Relaxed structures: ScTiMn4

In ScTiMn4, one Sc atom in 4 was replaced by Zr, Hf or Ta. All runs used one cell of 24 atoms, in which the atoms and the lattice relaxed.

Zr substituting for Sc in ScTiMn4 (F-43m), 1 in 4, spin-polarized, relaxed in r2SCAN (doubtful):
{"group": "P-43m", "cell": {"a": 6.892}, "sites": [["Mn", "4e", 0.3751, 0.3751, 0.3751], ["Mn", "12i", 0.1259, 0.1259, 0.3761], ["Sc", "3c", 0, 0.5, 0.5], ["Ti", "4e", 0.2513, 0.2513, 0.7487], ["Zr", "1a", 0, 0, 0]]}

Zr substituting for Sc in ScTiMn4 (F-43m), 1 in 4, spin-polarized, relaxed in PBEsol:
{"group": "P-43m", "cell": {"a": 6.758}, "sites": [["Mn", "4e", 0.375, 0.375, 0.375], ["Mn", "12i", 0.1252, 0.1252, 0.377], ["Sc", "3c", 0, 0.5, 0.5], ["Ti", "4e", 0.2518, 0.2518, 0.7482], ["Zr", "1a", 0, 0, 0]]}

Hf substituting for Sc in ScTiMn4 (F-43m), 1 in 4, spin-polarized, relaxed in r2SCAN (doubtful):
{"group": "P-43m", "cell": {"a": 6.881}, "sites": [["Hf", "1a", 0, 0, 0], ["Mn", "4e", 0.3747, 0.3747, 0.3747], ["Mn", "12i", 0.1251, 0.1251, 0.3748], ["Sc", "3c", 0, 0.5, 0.5], ["Ti", "4e", 0.2507, 0.2507, 0.7493]]}

Hf substituting for Sc in ScTiMn4 (F-43m), 1 in 4, spin-polarized, relaxed in PBEsol:
{"group": "P-43m", "cell": {"a": 6.753}, "sites": [["Hf", "1a", 0, 0, 0], ["Mn", "4e", 0.375, 0.375, 0.375], ["Mn", "12i", 0.1247, 0.1247, 0.3758], ["Sc", "3c", 0, 0.5, 0.5], ["Ti", "4e", 0.2514, 0.2514, 0.7486]]}

Ta substituting for Sc in ScTiMn4 (F-43m), 1 in 4, spin-polarized, relaxed in r2SCAN (doubtful):
{"group": "P-43m", "cell": {"a": 6.863}, "sites": [["Mn", "4e", 0.3744, 0.3744, 0.3744], ["Mn", "12i", 0.1236, 0.1236, 0.3723], ["Sc", "3c", 0, 0.5, 0.5], ["Ta", "1a", 0, 0, 0], ["Ti", "4e", 0.2497, 0.2497, 0.7503]]}

Ta substituting for Sc in ScTiMn4 (F-43m), 1 in 4, spin-polarized, relaxed in PBEsol:
{"group": "P-43m", "cell": {"a": 6.733}, "sites": [["Mn", "4e", 0.3744, 0.3744, 0.3744], ["Mn", "12i", 0.1235, 0.1235, 0.3736], ["Sc", "3c", 0, 0.5, 0.5], ["Ta", "1a", 0, 0, 0], ["Ti", "4e", 0.2503, 0.2503, 0.7497]]}
